Relaxed structures: Fe7Co

One point defect at a time was put into Fe7Co: Fe vacancy (next to 8 Fe); Co vacancy. The perfect cell has 32 atoms. Its lattice was held, and the atoms relaxed.

A neutral Fe vacancy (next to 8 Fe) in Fe7Co (Im-3m), 32-atom cell, spin-polarized, relaxed in PBEsol (VASP):
{"group": "I4/mmm", "cell": {"a": 7.902, "c": 11.175}, "sites": [["Co", "4c", 0, 0.5, 0], ["Co", "4e", 0, 0, 0.2487], ["Fe", "2a", 0, 0, 0], ["Fe", "4d", 0, 0.5, 0.25], ["Fe", "8f", 0.25, 0.25, 0.25], ["Fe", "8h", 0.2484, 0.2484, 0], ["Fe", "16n", 0, 0.2428, 0.3785], ["Fe", "16n", 0, 0.2512, 0.1253]]}

A neutral Co vacancy in Fe7Co (Im-3m), 32-atom cell, spin-polarized, relaxed in PBEsol (VASP):
{"group": "Fm-3m", "cell": {"a": 11.175}, "sites": [["Co", "4b", 0, 0, 0.5], ["Co", "8c", 0.25, 0.25, 0.25], ["Fe", "24d", 0, 0.25, 0.25], ["Fe", "24e", 0, 0, 0.2508], ["Fe", "32f", 0.1217, 0.1217, 0.1217], ["Fe", "32f", 0.1255, 0.1255, 0.3745]]}
